Relaxed structures: Ga6PAs5

Films of Ga6PAs5 with (100) faces were cut to different thicknesses. Each has the bulk's composition, and bare surfaces. Indices refer to the conventional cell of the ordered crystal (C2). On the cubic axes of the simpler crystal in which P and As aren't told apart, (100) is of the type {110}. The in-plane lattice was held at the bulk's, and all atoms relaxed.

The (100) surface of Ga6PAs5 (C2), 6.0 Å film, relaxed in HSE06:
12
Lattice="5.648 0 0 0 7.9825 0 0 0 16.9745" pbc="T T F"
As 1.427 4.022 6.263
As 1.427 7.952 6.263
Ga 0.233 1.996 6.864
Ga 0.15 5.987 6.891
As 4.038 1.996 8.487
Ga 2.608 4.044 8.487
P 4.039 5.987 8.487
Ga 2.608 7.931 8.487
Ga 0.233 1.996 10.111
Ga 0.15 5.987 10.084
As 1.427 4.022 10.712
As 1.427 7.952 10.712

The (100) surface of Ga6PAs5 (C2), 6.0 Å film, relaxed in PBEsol:
12
Lattice="5.6141 0 0 0 7.9605 0 0 0 16.9745" pbc="T T F"
As 1.427 4.012 6.26
As 1.427 7.929 6.26
Ga 0.241 1.99 6.882
Ga 0.153 5.971 6.908
As 4.002 1.99 8.487
Ga 2.574 4.035 8.487
P 4.003 5.971 8.487
Ga 2.574 7.906 8.487
Ga 0.241 1.99 10.093
Ga 0.153 5.971 10.067
As 1.427 4.012 10.714
As 1.427 7.929 10.714

The (100) surface of Ga6PAs5 (C2), 6.0 Å film, relaxed in r2SCAN:
12
Lattice="5.625 0 0 0 7.9678 0 0 0 16.9745" pbc="T T F"
As 1.421 4.014 6.266
As 1.421 7.938 6.266
Ga 0.233 1.992 6.865
Ga 0.15 5.976 6.892
As 4.023 1.992 8.487
Ga 2.596 4.036 8.487
P 4.022 5.976 8.487
Ga 2.596 7.916 8.487
Ga 0.233 1.992 10.11
Ga 0.15 5.976 10.083
As 1.421 4.014 10.708
As 1.421 7.938 10.708

The (100) surface of Ga6PAs5 (C2), 11.9 Å film, relaxed in HSE06:
24
Lattice="5.648 0 0 0 7.9825 0 0 0 22.9367" pbc="T T F"
As 1.478 4.027 6.25
As 1.477 7.947 6.243
Ga 0.343 1.995 6.934
Ga 0.252 5.988 6.981
Ga 2.752 4.04 8.377
Ga 2.743 7.934 8.375
As 4.131 1.993 8.482
P 4.13 5.99 8.517
As 1.335 4.006 10.422
As 1.337 7.968 10.428
Ga 5.566 1.999 10.495
Ga 5.519 5.984 10.477
Ga 2.742 7.98 12.441
As 4.161 2.01 12.509
Ga 2.695 3.995 12.459
As 4.159 5.973 12.515
P 1.306 3.989 14.42
As 1.307 0.003 14.455
Ga 5.567 2.045 14.562
Ga 5.576 5.939 14.56
Ga 3.167 0.001 16.003
Ga 3.076 3.991 15.955
As 4.301 2.032 16.693
As 4.302 5.952 16.687

The (100) surface of Ga6PAs5 (C2), 11.9 Å film, relaxed in PBEsol:
24
Lattice="5.6141 0 0 0 7.9605 0 0 0 22.9367" pbc="T T F"
As 1.478 4.018 6.262
As 1.477 7.923 6.254
Ga 0.354 1.989 6.965
Ga 0.259 5.972 7.013
Ga 2.731 4.031 8.39
Ga 2.72 7.91 8.388
As 4.099 1.987 8.493
P 4.099 5.974 8.531
As 1.323 3.996 10.423
As 1.326 7.946 10.432
Ga 5.53 1.993 10.497
Ga 5.481 5.968 10.481
Ga 2.723 7.958 12.439
As 4.133 2.006 12.505
Ga 2.674 3.984 12.456
As 4.13 5.956 12.513
As 1.292 0.004 14.443
P 1.292 3.977 14.406
Ga 5.527 2.042 14.548
Ga 5.538 5.92 14.546
Ga 3.066 3.979 15.924
Ga 3.161 0.002 15.971
As 4.284 2.028 16.682
As 4.285 5.933 16.674

The (100) surface of Ga6PAs5 (C2), 11.9 Å film, relaxed in r2SCAN:
24
Lattice="5.625 0 0 0 7.9678 0 0 0 22.9367" pbc="T T F"
As 1.474 4.019 6.263
As 1.473 7.933 6.256
Ga 0.343 1.991 6.94
Ga 0.252 5.977 6.985
Ga 2.741 4.033 8.388
Ga 2.732 7.919 8.386
As 4.114 1.99 8.485
P 4.114 5.978 8.52
As 1.328 3.998 10.427
As 1.33 7.954 10.433
Ga 5.542 1.995 10.495
Ga 5.496 5.973 10.478
Ga 2.729 7.965 12.441
As 4.143 2.006 12.504
Ga 2.684 3.988 12.459
As 4.141 5.962 12.51
P 1.301 3.982 14.417
As 1.302 0.003 14.452
Ga 5.553 5.928 14.549
Ga 5.544 2.041 14.551
Ga 3.155 0.002 15.997
Ga 3.064 3.983 15.951
As 4.285 2.028 16.68
As 4.286 5.941 16.674

The (100) surface of Ga6PAs5 (C2), 17.9 Å film, relaxed in HSE06:
36
Lattice="5.648 0 0 0 7.9825 0 0 0 28.8989" pbc="T T F"
As 1.511 4.027 6.246
As 1.508 7.947 6.233
Ga 0.371 1.995 6.917
Ga 0.28 5.988 6.964
Ga 2.778 4.04 8.378
Ga 2.768 7.934 8.37
As 4.158 1.993 8.461
P 4.158 5.99 8.497
As 1.369 4.006 10.43
Ga 5.553 5.982 10.448
As 1.368 7.969 10.427
Ga 5.598 2 10.465
Ga 2.773 7.98 12.449
As 4.177 2.013 12.466
Ga 2.718 3.995 12.488
As 4.174 5.97 12.47
As 1.357 0 14.449
P 1.354 3.992 14.449
Ga 5.627 5.943 14.448
Ga 5.627 2.04 14.45
Ga 2.773 0.003 16.449
As 4.174 2.013 16.429
Ga 2.718 3.989 16.41
As 4.177 5.97 16.432
Ga 5.598 5.983 18.433
As 1.368 0.015 18.472
Ga 5.553 2.001 18.45
As 1.369 3.978 18.468
P 4.158 1.994 20.401
As 4.158 5.99 20.437
Ga 2.768 0.05 20.529
Ga 2.778 3.943 20.521
Ga 0.28 1.995 21.934
Ga 0.371 5.989 21.981
As 1.508 0.036 22.666
As 1.511 3.956 22.653

The (100) surface of Ga6PAs5 (C2), 17.9 Å film, relaxed in PBEsol:
36
Lattice="5.6141 0 0 0 7.9605 0 0 0 28.8989" pbc="T T F"
As 1.512 4.019 6.271
As 1.509 7.923 6.256
Ga 0.384 1.989 6.961
Ga 0.288 5.973 7.008
Ga 2.758 4.032 8.405
Ga 2.745 7.91 8.396
As 4.126 1.987 8.484
P 4.127 5.975 8.523
As 1.358 3.995 10.446
As 1.357 7.946 10.444
Ga 5.563 1.995 10.478
Ga 5.516 5.966 10.462
As 4.15 2.009 12.474
Ga 2.698 3.984 12.497
As 4.145 5.953 12.48
Ga 2.756 7.959 12.457
As 1.346 0 14.449
Ga 5.593 2.036 14.45
P 1.343 3.981 14.449
Ga 5.593 5.925 14.449
Ga 2.756 0.003 16.441
As 4.145 2.009 16.419
Ga 2.698 3.978 16.401
As 4.15 5.952 16.425
Ga 5.516 1.996 18.436
Ga 5.563 5.966 18.421
As 1.357 0.015 18.455
As 1.358 3.966 18.453
P 4.127 1.987 20.375
As 4.126 5.974 20.415
Ga 2.745 0.052 20.503
Ga 2.758 3.929 20.494
Ga 0.288 1.989 21.89
Ga 0.384 5.972 21.937
As 1.509 0.038 22.642
As 1.512 3.943 22.627

The (100) surface of Ga6PAs5 (C2), 17.9 Å film, relaxed in r2SCAN:
36
Lattice="5.625 0 0 0 7.9678 0 0 0 28.8989" pbc="T T F"
As 1.507 4.019 6.266
As 1.504 7.933 6.253
Ga 0.371 1.991 6.931
Ga 0.281 5.977 6.977
Ga 2.767 4.033 8.396
Ga 2.757 7.919 8.387
As 4.141 1.989 8.473
P 4.142 5.979 8.508
As 1.362 3.998 10.441
As 1.361 7.954 10.438
Ga 5.575 1.997 10.474
Ga 5.53 5.971 10.457
As 4.159 2.009 12.471
Ga 2.707 3.987 12.494
As 4.155 5.959 12.474
Ga 2.761 7.966 12.455
As 1.35 0 14.449
P 1.347 3.984 14.449
Ga 5.603 5.932 14.448
Ga 5.603 2.036 14.45
Ga 2.761 0.003 16.444
As 4.155 2.009 16.424
Ga 2.707 3.981 16.405
As 4.159 5.959 16.428
Ga 5.53 1.997 18.442
Ga 5.575 5.972 18.425
As 1.361 0.014 18.46
As 1.362 3.971 18.457
P 4.142 1.99 20.39
As 4.141 5.979 20.426
Ga 2.757 0.049 20.512
Ga 2.767 3.936 20.503
Ga 0.281 1.991 21.922
Ga 0.371 5.978 21.967
As 1.504 0.036 22.646
As 1.507 3.95 22.633
